Crystal record: ZrIrCoSn (R3m)

ZrIrCoSn was built from HfIrCoSn (F-43m) by replacing Hf by Zr.

PBEsol: plane-wave DFT (VASP), gave the structure
HSE06: hybrid DFT (VASP), at the PBEsol geometry
PET-OMat-S: machine-learned potential, relaxed for itself
r2SCAN: meta-GGA DFT (VASP), relaxed for itself

Computing times, on virtual CPUs of a shared Intel Xeon server
Method | k-points | One run
PBEsol (VASP) | 9×9×9 | not given
r2SCAN (VASP) | 9×9×9 | not given
HSE06 (VASP) | 4×4×4 | not given
PET-OMat-S | n/a | under 1 s on 1 CPU
PBEsol+DMFT (w2dynamics) | 14×14×14 | 5.7 min on 8 CPUs
One run is the wall time to compute the 8-atom cell from scratch, at fixed geometry with those k-points, plus any analysis of its bands, orbitals and charges, which differs between methods. Semilocal runs correct the energies, forces and stresses of HSE06 (VASP) for a coarse k-mesh, and a single run's time leaves them out. DMFT's k-points and times are for primitive cells, which can have fewer atoms, and one run covers its bands and all the iterations of its loop.

The relaxed crystal lies within 0.1 Å of the higher symmetry F-43m. In a test of crystals so near a higher symmetry, about one in twenty had stopped over 1 meV per atom short of its minimum. Spin-orbit coupling is left out of the properties listed below, though the crystal holds Ir. The HSE06 k-mesh is coarse, which can put its gap about 0.1 eV off. Bulk ZrIrCoSn was computed with one antiparallel order, which can lower its symmetry. At its relaxed geometry under PBEsol, the parallel order ends about 45 meV per magnetic atom higher, and no other order was tried.

{"space_group": "R3m (No. 160, hexagonal axes)", "abc_angstrom": [4.511, 4.511, 11.034], "angles": [90, 90, 120], "sites": [["Co", "3a", 0, 0, 0.2507], ["Sn", "3a", 0, 0, 0.4999], ["Zr", "3a", 0, 0, 0.9999], ["Ir", "3a", 0, 0, 0.7495]]}

Property | Method and value
Band gap (eV) | PBEsol gives 0.34, HSE06 gives 1.22, r2SCAN gives 0.63
Formation energy (eV/atom) | PBEsol gives −0.520, PET-OMat-S gives −0.508
Volume per atom (Å³) | PBEsol gives 16.20, PET-OMat-S gives 16.88, r2SCAN gives 16.68
Bulk modulus (GPa) | PET-OMat-S gives 164
Harmonic-mean hole mass (m_e) | PBEsol gives 0.40

In PBEsol the gap is indirect; the valence edge is mainly Co d and Zr d; the conduction edge is mainly Co d and Ir d. Dynamical mean-field theory (PBEsol+DMFT in w2dynamics; U = 7.3 eV and J = 0.88 eV on Co d) describes the paramagnet at 600 K. Such results depend on U and J, and a gap is typically 0.6 eV off. The paramagnet is an insulator, whose states are 42% Co d just below the gap and 26% just above. It has a gap of about 0.4 eV and unscreened d moments of up to 1.7 μB.

At 0 K, PET-OMat-S finds no imaginary vibration in a supercell of 64 atoms.